Magnetic moments of Ti6V2C5 (R-3m)

The starting structure is that of Ti8C5 (R-3m), with the Ti on one of its sites replaced by V.

VASP relaxed the atoms and the lattice in PBE, with PBE PAW potentials (C, Ti_pv, V_pv), a 520 eV cutoff, Gaussian smearing of 0.1 eV and 5×5×5 k-points along the computed cell's own vectors. The spins are collinear and spin–orbit coupling is left out, so no moment has an orbital part. An atom's moment is the part within a sphere round it, so the atoms' moments needn't add up to the cell's.

Computing times, on virtual CPUs of a shared Intel Xeon server
Method | k-points | Work | Runs | Total CPU time
PBE (VASP) | 5×5×5 | 1 cell of 13 atoms, relaxed | 5 | 2 h
A total includes any relaxation, mostly from another method's geometry, and further runs for band edges, spin states, other properties or references, whose cells and meshes can differ.

The PBE formation energy is against the pure elements, each relaxed by the same method, and has no fitted corrections. In a test on known compounds, such values lay typically 0.05 eV per atom from measured enthalpies, and over 0.18 in one case of ten. It doesn't show whether the crystal is stable against other compounds.

The crystal is trigonal (R-3m). Its 13-atom cell in fractional coordinates:
a, b, c = 6.031, 6.031, 6.031 Å; α, β, γ = 60.27°, 60.27°, 60.27°
C 0 0 0.5
C 0.5 0 0
C 0 0.5 0
C 0.5 0.5 0.5
C 0 0 0
Ti 0.25 0.7552 0.25
Ti 0.25 0.25 0.7552
Ti 0.7552 0.25 0.25
Ti 0.2448 0.75 0.75
Ti 0.75 0.2448 0.75
Ti 0.75 0.75 0.2448
V 0.2363 0.2363 0.2363
V 0.7637 0.7637 0.7637

Spin moments in μB, in the same order of atoms:
PBE: 0.00 0.00 0.00 0.00 0.00 0.00 0.00 0.00 0.00 0.00 0.00 0.00 0.00

Property | Method and value
Net spin moment of the 13-atom cell | PBE gives 0.00 μB
Formation energy | PBE gives −0.656 eV/atom
Volume | PBE gives 12.01 Å³ per atom

In PBE the state given has no atom with a moment of 0.1 μB or more, and no gap or one of under 0.1 eV. Its spins started with sizes of 2.5 μB on V. The crystal was first relaxed from a start with parallel spins, and two other patterns of signs were then tried at that geometry. Both ended with much the same moments as the first. An order that wasn't tried may lie lower. The relaxation kept the symmetry of the atoms and their starting spins. Any distortions of under 0.02 Å were then averaged out.